Crystal record: TiPdAl5 (P4/mmm)

This crystal was modelled from TiPtAl5 (P4/mmm) by replacing Pt by Pd.

How was it computed?
VASP relaxed the cell in r2SCAN, with PBE PAW potentials (Al, Ti_sv, Pd), a 450 eV cutoff, Gaussian smearing of 0.1 eV. That geometry also served for the hybrid HSE06 (VASP). A copy was also relaxed with PBEsol (VASP) and the machine-learned potential SevenNet-0.

Computing times, on virtual CPUs of a shared Intel Xeon server
Method | k-points | One run
r2SCAN (VASP) | 9×9×6 | not given
r2SCAN (GPAW) | 9×9×6 | 3.5 min on 4 CPUs
PBEsol (VASP) | 9×9×6 | not given
MS2 (VASP) | 9×9×6 | not given
HSE06 (VASP) | 8×8×6 | not given
SevenNet-0 | n/a | under 1 s on 1 CPU
One run is the wall time to compute the 7-atom cell from scratch, at fixed geometry with those k-points, plus any analysis of its bands, orbitals and charges, which differs between methods. HSE06 (VASP) takes its exact exchange from every second k-point along each axis.

HSE06 tends to make a metal's bands too wide and its moments too large, so a GGA is often nearer to measurement. The density of states is a broadened average over interpolated bands, and can be 20% or more from the value at the Fermi level itself.

Where are the atoms?
The crystal is tetragonal (P4/mmm). Its primitive cell in extended XYZ format, in Å:
7
Lattice="4.1574 0 0 0 4.1574 0 0 0 6.5761" pbc="T T T"
Al 2.079 2.079 0
Al 0 2.079 1.862
Al 0 2.079 4.714
Al 2.079 0 1.862
Al 2.079 0 4.714
Ti 0 0 0
Pd 0 0 3.288

What does the calculation predict?
Property | Method and value
Formation energy (eV/atom) | r2SCAN gives −0.487, PBEsol gives −0.454, SevenNet-0 gives −0.511
Volume per atom (Å³) | r2SCAN gives 16.24, PBEsol gives 16.16, SevenNet-0 gives 16.45
Bulk modulus (GPa) | PBEsol gives 115, SevenNet-0 gives 107
Density of states at E_F (states/eV per atom) | r2SCAN gives 0.47, HSE06 gives 0.34, PBEsol gives 0.50
Shear modulus (GPa) | PBEsol gives 56, SevenNet-0 gives 25
Debye temperature from elasticity (K) | PBEsol gives 479, SevenNet-0 gives 322

It has no band gap in r2SCAN. It has none in HSE06 either. The force field EAM has no result, as it relaxes the crystal to another structure.

What is known of its stability?
At 0 K, PBEsol finds no imaginary vibration at the zone centre.